Zn5In2S8 (I-4m2)

The starting structure is a calculated one, made by putting other elements into a structure from the Materials Project or the Crystallography Open Database and relaxing it with the learned potential PET-OMat.

Structure relaxed by r2SCAN in our DFT code. Also run on that structure: the hybrid HSE06 (VASP). Relaxed separately: PBEsol (our DFT code).

Computing times, on virtual CPUs of a shared AMD EPYC server
Method | k-points | One run
r2SCAN (our DFT code) | 5×5×5 | 77 s on 1 CPU
PBEsol (our DFT code) | 5×5×5 | 47 s on 1 CPU
LMBJ (VASP) | 5×5×5 | not given
HSE06 (VASP) | 3×3×3 | not given
HISS (our DFT code) | 3×3×3 | 55 s on 2 CPUs
One run is the wall time to compute the 15-atom cell from scratch, at fixed geometry with those k-points, plus any analysis of its bands, orbitals and charges, which differs between methods.

The formation energy's elemental references include the S8 molecule. For the thermal conductivity, force constants were fitted to randomly displaced supercells, with k-meshes of their own, for the phonons' Boltzmann equation with three-phonon, four-phonon and isotope scattering. The crystal is perfect, ordered and at its 0 K volume, and conduction and scattering by electrons are left out. With r2SCAN or PBEsol, half of about 90 measured crystals came within a fifth and nine in ten within a factor of 2, not counting the softest and most anharmonic, for which no value is given. A learned potential lacks long-range dipole forces, and is typically 10 to 25% from DFT.

{"space_group": "I-4m2 (No. 119)", "abc_angstrom": [7.688, 7.688, 10.97], "angles": [90, 90, 90], "sites": [["S", "8i", 0.2282, 0, 0.3746], ["S", "8i", 0, 0.2426, 0.13], ["Zn", "2a", 0, 0, 0], ["Zn", "8h", 0.2614, 0.2386, 0.25], ["In", "4f", 0.5, 0, 0.011]]}

Property | Method and value
Band gap (eV) | r2SCAN gives 2.01, HSE06 gives 2.66, PBEsol gives 1.50
Formation energy (eV/atom) | r2SCAN gives −0.901, PBEsol gives −0.728
Volume per atom (Å³) | r2SCAN gives 21.61, PBEsol gives 21.10
Mean lattice thermal conductivity at 300 K (W/(m K)) | r2SCAN gives 9.8, PBEsol gives 9.5

In r2SCAN the gap is direct; the valence edge is mainly S p.

At 0 K, r2SCAN finds no imaginary vibration at the zone centre.